Sc4Hf4Co3IrCu4 (P-43m)

This crystal was built from ScHfIrCu (F-43m) by replacing 75% of the Ir by Co in an ordered pattern.

We optimised the atoms and lattice with plane-wave PBEsol in VASP, keeping the symmetry. We then ran r2SCAN (VASP) on the result. For comparison we relaxed it with the machine-learned potential PET-OMat-S.

Computing times, on virtual CPUs of a shared Intel Xeon server
Method | k-points | One run
PBEsol (VASP) | 5×5×5 | 82 s on 6 CPUs
r2SCAN (VASP) | 5×5×5 | 12 min on 2 CPUs
PET-OMat-S | n/a | under 1 s on 1 CPU
One run is the wall time to compute the 16-atom cell from scratch, at fixed geometry with those k-points, plus any analysis of its bands, orbitals and charges, which differs between methods.

The properties listed below are for a state with no moment on Co. The density of states is a broadened average over interpolated bands, and can be 20% or more from the value at the Fermi level itself.

data_Sc4Hf4Co3IrCu4
_symmetry_space_group_name_H-M 'P-43m'
_symmetry_Int_Tables_number 215
_cell_length_a 6.323
_cell_length_b 6.323
_cell_length_c 6.323
_cell_angle_alpha 90
_cell_angle_beta 90
_cell_angle_gamma 90
loop_
_atom_site_label
_atom_site_fract_x
_atom_site_fract_y
_atom_site_fract_z
Sc1 0.2524 0.2524 0.2524
Cu1 0 0 0.5
Cu2 0.5 0.5 0.5
Hf1 0.2529 0.2529 0.7471
Co1 0 0.5 0.5
Ir1 0 0 0

At 0 K, PET-OMat-S finds no imaginary vibration at the zone centre.

Property | PBEsol | PET-OMat-S | r2SCAN
Formation energy (eV/atom) | −0.370 | −0.373 | n/a
Volume per atom (Å³) | 15.80 | 16.44 | n/a
Bulk modulus (GPa) | n/a | 126 | n/a
Density of states within 0.4 eV of E_F (states/eV per atom) | 0.76 | n/a | 0.67

It has no band gap in PBEsol.